Relaxed structures: Ta3WTi2C6

One point defect at a time was put into Ta3WTi2C6: Ti vacancy; Ta-on-Ti antisite; Ta vacancy (site 2 of 2). The perfect cell has 24 atoms. Its lattice was held, and the atoms relaxed.

Ta3WTi2C6 (P-1), relaxed in r2SCAN:
{"group": "P-1", "cell": {"a": 3.116, "b": 5.377, "c": 8.238, "alpha": 108.99, "beta": 100.9, "gamma": 90.0}, "sites": [["C", "2i", 0.083, 0.9203, 0.1659], ["C", "2i", 0.2506, 0.7487, 0.5011], ["C", "2i", 0.4163, 0.5865, 0.8326], ["Ta", "1c", 0, 0.5, 0], ["Ta", "2i", 0.3336, 0.1697, 0.667], ["Ti", "2i", 0.1665, 0.3332, 0.3334], ["W", "1d", 0.5, 0, 0]]}

Ta3WTi2C6 (P-1), relaxed in PBEsol:
{"group": "P-1", "cell": {"a": 3.097, "b": 5.346, "c": 8.19, "alpha": 108.97, "beta": 100.9, "gamma": 90.0}, "sites": [["C", "2i", 0.0831, 0.9211, 0.1661], ["C", "2i", 0.2508, 0.7474, 0.5015], ["C", "2i", 0.4161, 0.5872, 0.8322], ["Ta", "1c", 0, 0.5, 0], ["Ta", "2i", 0.3334, 0.1693, 0.6666], ["Ti", "2i", 0.1666, 0.3336, 0.3337], ["W", "1d", 0.5, 0, 0]]}

A neutral Ti vacancy in Ta3WTi2C6 (P-1), 24-atom cell, relaxed in r2SCAN:
23
Lattice="-1.7793 3.1155 5.0744 1.7793 3.1155 -5.0744 -8.089 -1.5578 0.0037" pbc="T T T"
Ti -4.189 1.574 -3.371
Ta 0.846 3.115 -2.54
C -0.592 1.537 -2.093
C -3.642 1.517 -1.258
Ta -4.994 3.123 -0.863
Ta -5.136 0.015 -0.849
C -6.613 1.569 -0.403
C -6.614 4.658 -0.395
W -0.074 1.598 -0.063
W -0.031 4.61 -0.056
C -1.487 0.001 0.397
C -1.48 3.115 0.425
Ta -2.985 1.558 0.879
Ta -2.986 4.682 0.878
C -4.518 0.001 1.22
C -4.496 3.118 1.29
Ti -5.918 1.541 1.736
C -7.462 -0.004 2.103
C -7.474 3.118 2.086
Ta -8.906 1.545 2.559
C -2.364 1.58 2.977
Ti -3.896 3.123 3.404
C -5.418 1.599 3.817

A neutral Ti vacancy in Ta3WTi2C6 (P-1), 24-atom cell, relaxed in PBEsol:
23
Lattice="-1.7684 3.0974 5.045 1.7684 3.0974 -5.045 -8.0424 -1.5487 0.0027" pbc="T T T"
Ti -4.164 1.564 -3.35
Ta 0.844 3.098 -2.524
C -0.598 1.533 -2.078
C -3.604 1.515 -1.258
Ta -4.984 3.102 -0.857
Ta -5.104 0.009 -0.848
C -6.572 1.558 -0.397
C -6.573 4.634 -0.391
W -0.059 1.58 -0.049
W -0.024 4.601 -0.044
C -1.478 0.001 0.392
C -1.472 3.097 0.411
Ta -2.975 1.546 0.866
Ta -2.973 4.653 0.865
C -4.491 0 1.228
C -4.475 3.099 1.286
Ti -5.893 1.533 1.72
C -7.418 -0.004 2.085
C -7.425 3.1 2.072
Ta -8.867 1.539 2.537
C -2.361 1.566 2.964
Ti -3.874 3.102 3.38
C -5.37 1.582 3.788

A neutral Ta-on-Ti antisite in Ta3WTi2C6 (P-1), 24-atom cell, relaxed in r2SCAN:
24
Lattice="-1.7793 3.1155 5.0744 1.7793 3.1155 -5.0744 -8.089 -1.5578 0.0037" pbc="T T T"
Ti -4.203 1.557 -3.385
Ta -7.181 1.556 -2.543
C -0.608 1.543 -2.098
Ta -2.096 3.123 -1.681
C -3.602 1.556 -1.273
Ta -5.087 -0.015 -0.861
Ta -5.115 3.13 -0.854
C -6.634 1.557 -0.401
C -6.561 4.672 -0.405
W -8.073 -0.118 0.012
W -8.087 3.227 0.019
C -1.53 0.004 0.411
C -1.454 3.115 0.42
Ta -3.002 1.544 0.859
Ta -2.998 4.693 0.862
C -4.518 0.005 1.272
C -4.494 3.111 1.275
Ti -6.005 1.555 1.678
C -7.468 -0.005 2.099
C -7.466 3.119 2.098
Ta -0.901 3.115 2.533
C -2.385 1.573 2.975
Ti -3.879 3.111 3.387
C -5.368 1.562 3.797

A neutral Ta-on-Ti antisite in Ta3WTi2C6 (P-1), 24-atom cell, relaxed in PBEsol:
24
Lattice="-1.7684 3.0974 5.045 1.7684 3.0974 -5.045 -8.0424 -1.5487 0.0027" pbc="T T T"
Ti -4.18 1.547 -3.364
Ta -7.144 1.548 -2.526
C -0.607 1.532 -2.084
Ta -2.089 3.103 -1.677
C -3.58 1.543 -1.272
Ta -5.06 -0.013 -0.854
Ta -5.081 3.11 -0.847
C -6.598 1.549 -0.394
C -6.53 4.645 -0.399
W -8.028 -0.099 0.011
W -8.04 3.192 0.015
C -1.513 0.003 0.404
C -1.443 3.096 0.416
Ta -2.984 1.537 0.852
Ta -2.982 4.662 0.854
C -4.498 0.004 1.266
C -4.474 3.093 1.274
Ti -5.964 1.547 1.673
C -7.42 -0.005 2.084
C -7.419 3.102 2.082
Ta -0.888 3.097 2.519
C -2.372 1.566 2.959
Ti -3.859 3.093 3.364
C -5.336 1.557 3.769

A neutral Ta vacancy (site 2 of 2) in Ta3WTi2C6 (P-1), 24-atom cell, relaxed in r2SCAN:
23
Lattice="-1.7793 3.1155 5.0744 1.7793 3.1155 -5.0744 -8.089 -1.5578 0.0037" pbc="T T T"
C -2.702 3.117 -3.794
Ti -4.274 1.558 -3.387
C -0.643 1.522 -2.076
Ti -2.036 3.116 -1.684
C -3.607 1.556 -1.277
Ta -5.163 0.029 -0.907
Ta -5.13 3.089 -0.886
C -6.61 1.56 -0.374
C -6.612 4.672 -0.403
W 0 1.558 0
W 0 4.673 0
C -1.479 -0.003 0.378
C -1.477 3.117 0.407
Ta -2.926 1.528 0.911
Ta -2.959 4.7 0.89
C -4.495 3.116 1.275
Ti -5.921 1.548 1.709
C -7.446 0.036 2.079
C -7.456 3.084 2.079
Ta -0.89 3.116 2.537
C -2.412 1.589 2.999
Ti -3.947 3.125 3.369
C -5.374 1.558 3.803

A neutral Ta vacancy (site 2 of 2) in Ta3WTi2C6 (P-1), 24-atom cell, relaxed in PBEsol:
23
Lattice="-1.7684 3.0974 5.045 1.7684 3.0974 -5.045 -8.0424 -1.5487 0.0027" pbc="T T T"
C -2.697 3.098 -3.768
Ti -4.237 1.549 -3.366
C -0.633 1.522 -2.064
Ti -2.037 3.097 -1.676
C -3.577 1.548 -1.275
Ta -5.122 0.025 -0.892
Ta -5.096 3.074 -0.876
C -6.578 1.551 -0.381
C -6.573 4.645 -0.398
W 0 1.549 0
W 0 4.646 0
C -1.465 -0.002 0.383
C -1.469 3.099 0.4
Ta -2.92 1.524 0.895
Ta -2.946 4.669 0.879
C -4.474 3.097 1.274
Ti -5.891 1.541 1.699
C -7.409 0.027 2.066
C -7.417 3.074 2.066
Ta -0.884 3.097 2.523
C -2.394 1.572 2.982
Ti -3.92 3.105 3.349
C -5.336 1.549 3.773
